Crystal record: Sr2HfZrO6 (Pmna)

This crystal was derived from Sr2HfZrO6 (C2/m; itself made from SrZrO3 by substitution) by rearranging the Zr and Hf atoms into a pattern of space group Pmna.

VASP relaxed the cell in PBEsol, with PBE PAW potentials (O, Sr_sv, Zr_sv, Hf_pv), a 520 eV cutoff, Gaussian smearing of 0.02 eV. That geometry also served for the hybrid HSE06@PBE (GPAW). A copy was also relaxed with the machine-learned potential MACE-MPA-0.

Computing times, on virtual CPUs of a shared server
Method | k-points | One run
PBEsol (VASP) | 4×4×3 | not given
HSE06@PBE (GPAW) | 2×2×2 | 4.1 min on 6 CPUs
MACE-MPA-0 | n/a | under 1 s on 1 CPU
One run is the wall time to compute the 20-atom cell from scratch, at fixed geometry with those k-points, plus any analysis of its bands, orbitals and charges, which differs between methods.

{"space_group": "Pmna (No. 53)", "abc_angstrom": [5.778, 8.118, 5.798], "angles": [90, 90, 90], "sites": [["O", "4h", 0, 0.2517, 0.5807], ["O", "4g", 0.25, 0.4574, 0.25], ["O", "4g", 0.25, 0.0461, 0.25], ["Sr", "4h", 0, 0.2519, 0.0104], ["Zr", "2b", 0, 0, 0.5], ["Hf", "2c", 0, 0.5, 0.5]]}

Sr has 5 O at 2.49 to 2.61 Å; Hf has 6 O at 2.07 to 2.08 Å; Zr has 6 O at 2.08 to 2.10 Å.

Band gap (eV): PBEsol gives 3.68, HSE06@PBE gives 5.64
Formation energy (eV/atom): PBEsol gives −3.459, MACE-MPA-0 gives −3.476
Volume per atom (Å³): PBEsol gives 13.60, MACE-MPA-0 gives 14.18
Harmonic-mean electron mass (m_e): PBEsol gives 0.617

In PBEsol the gap is direct in this ordered cell; the valence edge is mainly O p; the conduction edge is mainly Zr d.

At 0 K, MACE-MPA-0 finds it unstable, with imaginary vibration at the zone centre (down to 65i cm⁻¹).